Relaxed structures: LiAsCr4O8

Biaxial strain was applied to LiAsCr4O8 in the (001) plane. Positive strain is tensile. The atoms and the rest of the lattice relaxed, so that the only stress is the imposed one.

LiAsCr4O8 (I-4m2), spin-polarized, relaxed in PBEsol (Quantum ESPRESSO):
{"group": "I-4m2", "cell": {"a": 5.968, "c": 8.17}, "sites": [["As", "2a", 0, 0, 0], ["Cr", "8i", 0, 0.2421, 0.6198], ["Li", "2c", 0, 0.5, 0.25], ["O", "8i", 0, 0.2205, 0.3812], ["O", "8i", 0, 0.2828, 0.8654]]}

LiAsCr4O8 (I-4m2), -1% biaxial strain in the (001) plane, spin-polarized, relaxed in PBEsol (Quantum ESPRESSO):
{"group": "Imm2", "cell": {"a": 5.907, "b": 5.91, "c": 8.281}, "sites": [["As", "2a", 0, 0, 0.0001], ["Cr", "4c", 0.2423, 0, 0.6196], ["Cr", "4d", 0, 0.2423, 0.3804], ["Li", "2b", 0, 0.5, 0.7499], ["O", "4c", 0.2202, 0.5, 0.3623], ["O", "4c", 0.224, 0, 0.3839], ["O", "4d", 0, 0.224, 0.616], ["O", "4d", 0, 0.28, 0.1377]]}

LiAsCr4O8 (I-4m2), -0.5% biaxial strain in the (001) plane, spin-polarized, relaxed in PBEsol (Quantum ESPRESSO):
{"group": "Imm2", "cell": {"a": 5.937, "b": 5.94, "c": 8.224}, "sites": [["As", "2a", 0, 0, 0.9999], ["Cr", "4c", 0.2422, 0, 0.3804], ["Cr", "4d", 0, 0.2422, 0.6197], ["Li", "2b", 0, 0.5, 0.2501], ["O", "4c", 0.2187, 0.5, 0.6361], ["O", "4c", 0.2222, 0, 0.6175], ["O", "4d", 0, 0.2222, 0.3826], ["O", "4d", 0, 0.2815, 0.8639]]}

LiAsCr4O8 (I-4m2), +0.5% biaxial strain in the (001) plane, spin-polarized, relaxed in PBEsol (Quantum ESPRESSO):
{"group": "Imm2", "cell": {"a": 5.997, "b": 6.0, "c": 8.101}, "sites": [["As", "2a", 0, 0, 0.9999], ["Cr", "4c", 0.242, 0, 0.3802], ["Cr", "4d", 0, 0.242, 0.6198], ["Li", "2b", 0, 0.5, 0.2501], ["O", "4c", 0.2157, 0.5, 0.6327], ["O", "4c", 0.2187, 0, 0.6205], ["O", "4d", 0, 0.2187, 0.3795], ["O", "4d", 0, 0.2845, 0.8673]]}

LiAsCr4O8 (I-4m2), +1% biaxial strain in the (001) plane, spin-polarized, relaxed in PBEsol (Quantum ESPRESSO):
{"group": "Imm2", "cell": {"a": 6.026, "b": 6.03, "c": 8.036}, "sites": [["As", "2a", 0, 0, 0.9998], ["Cr", "4c", 0.2419, 0, 0.3801], ["Cr", "4d", 0, 0.2419, 0.6199], ["Li", "2b", 0, 0.5, 0.25], ["O", "4c", 0.2143, 0.5, 0.6309], ["O", "4c", 0.2169, 0, 0.6222], ["O", "4d", 0, 0.2169, 0.3779], ["O", "4d", 0, 0.2859, 0.869]]}

LiAsCr4O8 (I-4m2), +1% biaxial strain in the (001) plane, other dimensions held, spin-polarized, relaxed in PBEsol (Quantum ESPRESSO):
{"group": "Imm2", "cell": {"a": 6.026, "b": 6.03, "c": 8.163}, "sites": [["As", "2a", 0, 0, 0.9999], ["Cr", "4c", 0.2419, 0, 0.38], ["Cr", "4d", 0, 0.2419, 0.62], ["Li", "2b", 0, 0.5, 0.2501], ["O", "4c", 0.2161, 0.5, 0.6333], ["O", "4c", 0.2176, 0, 0.6191], ["O", "4d", 0, 0.2176, 0.3809], ["O", "4d", 0, 0.2841, 0.8666]]}
